Computed properties of Ag2CdGeSe4 (Aem2)

This crystal was derived from Ag2CdGeSe4 (I-4; itself made from CuGaSe2 by substitution) by rearranging the Ag and Cd atoms into a pattern of space group Aem2.

How was it computed?
The geometry is from PBEsol (GPAW, 550 eV cutoff) under symmetry constraints. Single-point runs followed with the hybrid PBEsol0 (VASP). Values from the machine-learned potential PET-OMat-S follow a separate relaxation.

Computing times, on virtual CPUs of a shared server
Method | k-points | One run
PBEsol (GPAW) | 4×4×3 | 2.8 min on 4 CPUs
r2SCAN (VASP) | 4×4×3 | not given
PBEsol0 (VASP) | 2×2×2 | not given
PET-OMat-S | n/a | under 1 s on 1 CPU
One run is the wall time to compute the 16-atom cell from scratch, at fixed geometry with those k-points, plus any analysis of its bands, orbitals and charges, which differs between methods.

Where are the atoms?
The crystal is orthorhombic (Aem2). Its primitive cell in extended XYZ format, in Å:
16
Lattice="-2.9831 2.9831 -5.7893 2.9831 -2.9831 -5.7893 -5.9637 -5.9637 0" pbc="T T T"
Ge -5.967 -2.984 -2.898
Ge 0.003 -2.98 -2.898
Se -4.606 -4.413 -1.527
Se -1.551 -1.357 -7.316
Se -1.435 -4.418 -4.248
Se -7.324 -4.341 -4.277
Se 1.36 -1.623 -4.277
Se -4.529 -1.546 -4.248
Se -4.413 -4.606 -7.316
Se -1.357 -1.551 -1.527
Ag -6.026 -3.043 -8.677
Ag 0.062 -2.921 -8.677
Ag 0 0 -11.518
Ag 0 0 -5.729
Cd -2.982 -2.982 -5.852
Cd -2.982 -2.982 -0.062

What does the calculation predict?
Method | Band gap (eV) | Formation energy (eV/atom) | Volume per atom (Å³) | Bulk modulus (GPa)
PBEsol | 0.00 | −0.256 | 25.75 | n/a
PBEsol0 | 1.40 | n/a | n/a | n/a
PET-OMat-S | n/a | −0.311 | 27.41 | 45

It has no band gap in PBEsol.

What is known of its stability?
At 0 K, PET-OMat-S finds no imaginary vibration at the zone centre. In PBEsol another ordering, of space group C2, lies 5 meV/atom lower.